Crystal record: Cu6Br5Cl (P31m)

This crystal was built from CuCl (P63mc) by replacing 83.3% of the Cl by Br in an ordered pattern.

We optimised the atoms and lattice with plane-wave PBE in VASP, keeping the symmetry. For comparison we relaxed it with the machine-learned potential PET-OMAD-S.

Computing times, on virtual CPUs of a shared server
Method | k-points | One run
PBE (VASP) | 4×5×5 | 5.3 min on 1 CPU
PET-OMAD-S | n/a | under 1 s on 1 CPU
One run is the wall time to compute the 12-atom cell from scratch, at fixed geometry with those k-points, plus any analysis of its bands, orbitals and charges, which differs between methods.

The formation energy's elemental references include the Br2 molecule.

Property | Method and value
Band gap (eV) | PBE gives 0.48
Formation energy (eV/atom) | PBE gives −0.333, PET-OMAD-S gives −0.323
Volume per atom (Å³) | PBE gives 22.86, PET-OMAD-S gives 21.22
Bulk modulus (GPa) | PET-OMAD-S gives 56
Harmonic-mean electron mass (m_e) | PBE gives 0.150
Harmonic-mean hole mass (m_e) | PBE gives 0.56
Shear modulus (GPa) | PET-OMAD-S gives 10
Debye temperature from elasticity (K) | PET-OMAD-S gives 169

In PBE the gap is direct in this ordered cell; the valence edge is mainly Cu d; the conduction edge is mainly Cu s and Br s. The tight-binding model GFN1-xTB disagrees on the harmonic-mean hole mass, giving 2.37 m_e. Local-orbital LDA in the program SIESTA disagrees on the band gap, giving 1.00 eV.

At 0 K, local-orbital LDA in the program SIESTA finds no imaginary vibration at the zone centre.

data_Cu6Br5Cl
_symmetry_space_group_name_H-M 'P31m'
_symmetry_Int_Tables_number 157
_cell_length_a 6.931
_cell_length_b 6.931
_cell_length_c 6.592
_cell_angle_alpha 90
_cell_angle_beta 90
_cell_angle_gamma 120
loop_
_atom_site_label
_atom_site_fract_x
_atom_site_fract_y
_atom_site_fract_z
Br1 0 0.329 0.5027
Br2 0.3333 0.6667 0.0009
Cl1 0 0 0.9999
Cu1 0 0.3208 0.8783
Cu2 0.3333 0.6667 0.3755
Cu3 0 0 0.3544